Relaxed structures: YPd2Zn4

Films of YPd2Zn4 with (100) faces were cut to different thicknesses. Each has the bulk's composition, and bare surfaces. Indices refer to the conventional cell of the ordered crystal (P42/mnm). The in-plane lattice was held at the bulk's, and all atoms relaxed.

YPd2Zn4 (P42/mnm), relaxed in PBEsol:
{"group": "P4_2/mnm", "cell": {"a": 7.308, "c": 4.265}, "sites": [["Pd", "4f", 0.2197, 0.7803, 0.5], ["Y", "2a", 0, 0, 0], ["Zn", "8i", 0.1003, 0.3562, 0.5]]}

YPd2Zn4 (P42/mnm), relaxed in r2SCAN+D3(BJ)-ATM:
{"group": "P4_2/mnm", "cell": {"a": 7.33, "c": 4.274}, "sites": [["Pd", "4f", 0.2197, 0.7803, 0.5], ["Y", "2a", 0, 0, 0], ["Zn", "8i", 0.0999, 0.3562, 0.5]]}

The (100) surface of YPd2Zn4 (P42/mnm), 3.7 Å film, relaxed in r2SCAN:
7
Lattice="7.3563 0 0 0 4.289 0 0 0 16.1991" pbc="T T F"
Zn 6.367 2.145 6.471
Zn 0.545 0 6.848
Pd 5.388 0 7.357
Y 3.678 2.145 8.1
Pd 1.969 0 8.842
Zn 6.811 0 9.352
Zn 0.989 2.145 9.728

The (100) surface of YPd2Zn4 (P42/mnm), 3.7 Å film, relaxed in PBEsol:
7
Lattice="7.308 0 0 0 4.2649 0 0 0 16.1991" pbc="T T F"
Zn 6.331 2.132 6.533
Zn 0.517 0 6.861
Pd 5.308 0 7.389
Y 3.654 2.132 8.1
Pd 2 0 8.81
Zn 6.791 0 9.338
Zn 0.977 2.132 9.666

The (100) surface of YPd2Zn4 (P42/mnm), 3.7 Å film, relaxed in r2SCAN+D3(BJ)-ATM:
7
Lattice="7.3301 0 0 0 4.2746 0 0 0 16.1991" pbc="T T F"
Zn 6.362 2.137 6.473
Zn 0.556 0 6.848
Pd 5.367 0 7.35
Y 3.665 2.137 8.1
Pd 1.963 0 8.849
Zn 6.774 0 9.351
Zn 0.968 2.137 9.726

The (100) surface of YPd2Zn4 (P42/mnm), 7.3 Å film, relaxed in r2SCAN:
14
Lattice="7.3563 0 0 0 4.289 0 0 0 19.8585" pbc="T T F"
Pd 5.415 0 6.664
Zn 6.71 2.145 6.819
Zn 0.806 0 7.294
Y 3.828 2.145 8.144
Zn 6.181 0 9
Zn 0.67 2.145 9.076
Pd 2.137 0 9.437
Pd 5.815 2.145 10.422
Zn 4.348 0 10.783
Zn 2.503 2.145 10.859
Y 0.15 0 11.714
Zn 4.484 2.145 12.564
Zn 3.032 0 13.04
Pd 1.737 2.145 13.194

The (100) surface of YPd2Zn4 (P42/mnm), 7.3 Å film, relaxed in PBEsol:
14
Lattice="7.308 0 0 0 4.2649 0 0 0 19.8585" pbc="T T F"
Pd 5.354 0 6.697
Zn 6.658 2.132 6.826
Zn 0.799 0 7.287
Y 3.819 2.132 8.164
Zn 6.156 0 9.013
Zn 0.667 2.132 9.076
Pd 2.126 0 9.428
Pd 5.78 2.132 10.43
Zn 4.321 0 10.782
Zn 2.502 2.132 10.845
Y 0.165 0 11.695
Zn 4.453 2.132 12.572
Zn 3.004 0 13.033
Pd 1.7 2.132 13.162

The (100) surface of YPd2Zn4 (P42/mnm), 7.3 Å film, relaxed in r2SCAN+D3(BJ)-ATM:
14
Lattice="7.3301 0 0 0 4.2746 0 0 0 19.8585" pbc="T T F"
Pd 5.381 0 6.669
Zn 6.686 2.137 6.839
Zn 0.821 0 7.293
Y 3.803 2.137 8.14
Zn 6.173 0 8.995
Zn 0.669 2.137 9.086
Pd 2.124 0 9.446
Pd 5.789 2.137 10.412
Zn 4.334 0 10.773
Zn 2.508 2.137 10.864
Y 0.137 0 11.719
Zn 4.486 2.137 12.566
Zn 3.021 0 13.019
Pd 1.716 2.137 13.189

The (100) surface of YPd2Zn4 (P42/mnm), 11.0 Å film, relaxed in r2SCAN:
21
Lattice="7.3563 0 0 0 4.289 0 0 0 23.5178" pbc="T T F"
Pd 5.437 0 6.615
Zn 6.753 2.145 6.922
Zn 0.933 0 7.3
Y 3.82 2.145 8.089
Zn 6.278 0 8.916
Zn 0.741 2.145 9.167
Pd 2.142 0 9.521
Pd 5.777 2.145 10.237
Zn 4.396 0 10.711
Zn 2.646 2.145 10.961
Y 0 0 11.759
Zn 4.71 2.145 12.557
Zn 2.961 0 12.807
Pd 1.58 2.145 13.28
Pd 5.214 0 13.997
Zn 6.615 2.145 14.351
Zn 1.078 0 14.602
Y 3.537 2.145 15.429
Zn 6.423 0 16.218
Zn 0.604 2.145 16.596
Pd 1.919 0 16.903

The (100) surface of YPd2Zn4 (P42/mnm), 11.0 Å film, relaxed in PBEsol:
21
Lattice="7.308 0 0 0 4.2649 0 0 0 23.5178" pbc="T T F"
Pd 5.372 0 6.666
Zn 6.705 2.132 6.928
Zn 0.933 0 7.288
Y 3.809 2.132 8.125
Zn 6.271 0 8.942
Zn 0.733 2.132 9.178
Pd 2.118 0 9.519
Pd 5.74 2.132 10.256
Zn 4.364 0 10.705
Zn 2.632 2.132 10.957
Y 0 0 11.759
Zn 4.677 2.132 12.561
Zn 2.944 0 12.813
Pd 1.568 2.132 13.262
Pd 5.19 0 13.999
Zn 6.575 2.132 14.34
Zn 1.037 0 14.576
Y 3.499 2.132 15.393
Zn 6.375 0 16.23
Zn 0.603 2.132 16.59
Pd 1.936 0 16.851

The (100) surface of YPd2Zn4 (P42/mnm), 11.0 Å film, relaxed in r2SCAN+D3(BJ)-ATM:
21
Lattice="7.3301 0 0 0 4.2746 0 0 0 23.5178" pbc="T T F"
Pd 5.394 0 6.631
Zn 6.724 2.137 6.956
Zn 0.952 0 7.309
Y 3.788 2.137 8.09
Zn 6.266 0 8.92
Zn 0.734 2.137 9.187
Pd 2.128 0 9.542
Pd 5.746 2.137 10.239
Zn 4.383 0 10.716
Zn 2.644 2.137 10.963
Y 0 0 11.759
Zn 4.686 2.137 12.555
Zn 2.947 0 12.802
Pd 1.584 2.137 13.278
Pd 5.202 0 13.976
Zn 6.596 2.137 14.331
Zn 1.064 0 14.598
Y 3.542 2.137 15.428
Zn 6.378 0 16.209
Zn 0.606 2.137 16.562
Pd 1.936 0 16.887
